Relaxed structures: TaW2Mo3

In TaW2Mo3, one Ta atom in 4 was replaced by Ti, V or Sn. All runs used one cell of 24 atoms, in which the atoms and the lattice relaxed.

TaW2Mo3 (P4/mmm), relaxed in PBEsol:
{"group": "P4/mmm", "cell": {"a": 3.157, "c": 9.49}, "sites": [["Mo", "1d", 0.5, 0.5, 0.5], ["Mo", "2h", 0.5, 0.5, 0.1713], ["Ta", "1a", 0, 0, 0], ["W", "2g", 0, 0, 0.3343]]}

TaW2Mo3 (P4/mmm), relaxed in HSE06:
{"group": "P4/mmm", "cell": {"a": 3.164, "c": 9.537}, "sites": [["Mo", "1d", 0.5, 0.5, 0.5], ["Mo", "2h", 0.5, 0.5, 0.1724], ["Ta", "1a", 0, 0, 0], ["W", "2g", 0, 0, 0.3344]]}

TaW2Mo3 (P4/mmm), relaxed in HISS:
{"group": "P4/mmm", "cell": {"a": 3.159, "c": 9.525}, "sites": [["Mo", "1d", 0.5, 0.5, 0.5], ["Mo", "2h", 0.5, 0.5, 0.1728], ["Ta", "1a", 0, 0, 0], ["W", "2g", 0, 0, 0.3345]]}

Ti substituting for Ta in TaW2Mo3 (P4/mmm), 1 in 4, relaxed in r2SCAN:
{"group": "I4/mmm", "cell": {"a": 6.337, "c": 19.092}, "sites": [["Mo", "8f", 0.25, 0.25, 0.25], ["Mo", "16m", 0.2495, 0.2495, 0.0857], ["Ta", "2b", 0, 0, 0.5], ["Ta", "4c", 0, 0.5, 0], ["Ti", "2a", 0, 0, 0], ["W", "4e", 0, 0, 0.1667], ["W", "4e", 0, 0, 0.3331], ["W", "8g", 0, 0.5, 0.167]]}

Ti substituting for Ta in TaW2Mo3 (P4/mmm), 1 in 4, relaxed in PBEsol:
{"group": "I4/mmm", "cell": {"a": 6.301, "c": 18.968}, "sites": [["Mo", "8f", 0.25, 0.25, 0.25], ["Mo", "16m", 0.2494, 0.2494, 0.0855], ["Ta", "2b", 0, 0, 0.5], ["Ta", "4c", 0, 0.5, 0], ["Ti", "2a", 0, 0, 0], ["W", "4e", 0, 0, 0.1667], ["W", "4e", 0, 0, 0.3332], ["W", "8g", 0, 0.5, 0.167]]}

Ti substituting for Ta in TaW2Mo3 (P4/mmm), 1 in 4, relaxed in HSE06:
{"group": "I4/mmm", "cell": {"a": 6.316, "c": 19.042}, "sites": [["Mo", "8f", 0.25, 0.25, 0.25], ["Mo", "16m", 0.2495, 0.2495, 0.086], ["Ta", "2b", 0, 0, 0.5], ["Ta", "4c", 0, 0.5, 0], ["Ti", "2a", 0, 0, 0], ["W", "4e", 0, 0, 0.1668], ["W", "4e", 0, 0, 0.333], ["W", "8g", 0, 0.5, 0.1671]]}

V substituting for Ta in TaW2Mo3 (P4/mmm), 1 in 4, relaxed in r2SCAN:
{"group": "I4/mmm", "cell": {"a": 6.329, "c": 19.029}, "sites": [["Mo", "8f", 0.25, 0.25, 0.25], ["Mo", "16m", 0.2478, 0.2478, 0.0848], ["Ta", "2b", 0, 0, 0.5], ["Ta", "4c", 0, 0.5, 0], ["V", "2a", 0, 0, 0], ["W", "4e", 0, 0, 0.1664], ["W", "4e", 0, 0, 0.3331], ["W", "8g", 0, 0.5, 0.1667]]}

V substituting for Ta in TaW2Mo3 (P4/mmm), 1 in 4, relaxed in PBEsol:
{"group": "I4/mmm", "cell": {"a": 6.293, "c": 18.902}, "sites": [["Mo", "8f", 0.25, 0.25, 0.25], ["Mo", "16m", 0.2478, 0.2478, 0.0846], ["Ta", "2b", 0, 0, 0.5], ["Ta", "4c", 0, 0.5, 0], ["V", "2a", 0, 0, 0], ["W", "4e", 0, 0, 0.1663], ["W", "4e", 0, 0, 0.3331], ["W", "8g", 0, 0.5, 0.1667]]}

V substituting for Ta in TaW2Mo3 (P4/mmm), 1 in 4, relaxed in HSE06:
{"group": "I4/mmm", "cell": {"a": 6.306, "c": 18.985}, "sites": [["Mo", "8f", 0.25, 0.25, 0.25], ["Mo", "16m", 0.2475, 0.2475, 0.085], ["Ta", "2b", 0, 0, 0.5], ["Ta", "4c", 0, 0.5, 0], ["V", "2a", 0, 0, 0], ["W", "4e", 0, 0, 0.1665], ["W", "4e", 0, 0, 0.333], ["W", "8g", 0, 0.5, 0.1667]]}

Sn substituting for Ta in TaW2Mo3 (P4/mmm), 1 in 4, relaxed in r2SCAN:
{"group": "I4/mmm", "cell": {"a": 6.349, "c": 19.236}, "sites": [["Mo", "8f", 0.25, 0.25, 0.25], ["Mo", "16m", 0.2474, 0.2474, 0.4122], ["Sn", "2a", 0, 0, 0], ["Ta", "2b", 0, 0, 0.5], ["Ta", "4c", 0, 0.5, 0], ["W", "4e", 0, 0, 0.167], ["W", "4e", 0, 0, 0.3312], ["W", "8g", 0, 0.5, 0.1676]]}

Sn substituting for Ta in TaW2Mo3 (P4/mmm), 1 in 4, relaxed in PBEsol:
{"group": "I4/mmm", "cell": {"a": 6.311, "c": 19.122}, "sites": [["Mo", "8f", 0.25, 0.25, 0.25], ["Mo", "16m", 0.2473, 0.2473, 0.4124], ["Sn", "2a", 0, 0, 0], ["Ta", "2b", 0, 0, 0.5], ["Ta", "4c", 0, 0.5, 0], ["W", "4e", 0, 0, 0.1671], ["W", "4e", 0, 0, 0.331], ["W", "8g", 0, 0.5, 0.1676]]}

Sn substituting for Ta in TaW2Mo3 (P4/mmm), 1 in 4, relaxed in HSE06:
{"group": "I4/mmm", "cell": {"a": 6.328, "c": 19.181}, "sites": [["Mo", "8f", 0.25, 0.25, 0.25], ["Mo", "16m", 0.2476, 0.2476, 0.4119], ["Sn", "2a", 0, 0, 0], ["Ta", "2b", 0, 0, 0.5], ["Ta", "4c", 0, 0.5, 0], ["W", "4e", 0, 0, 0.167], ["W", "4e", 0, 0, 0.3312], ["W", "8g", 0, 0.5, 0.1676]]}

Sn substituting for Ta in TaW2Mo3 (P4/mmm), 1 in 4, relaxed in HISS:
{"group": "I4/mmm", "cell": {"a": 6.318, "c": 19.137}, "sites": [["Mo", "8f", 0.25, 0.25, 0.25], ["Mo", "16m", 0.248, 0.248, 0.4117], ["Sn", "2a", 0, 0, 0], ["Ta", "2b", 0, 0, 0.5], ["Ta", "4c", 0, 0.5, 0], ["W", "4e", 0, 0, 0.1666], ["W", "4e", 0, 0, 0.3312], ["W", "8g", 0, 0.5, 0.1676]]}
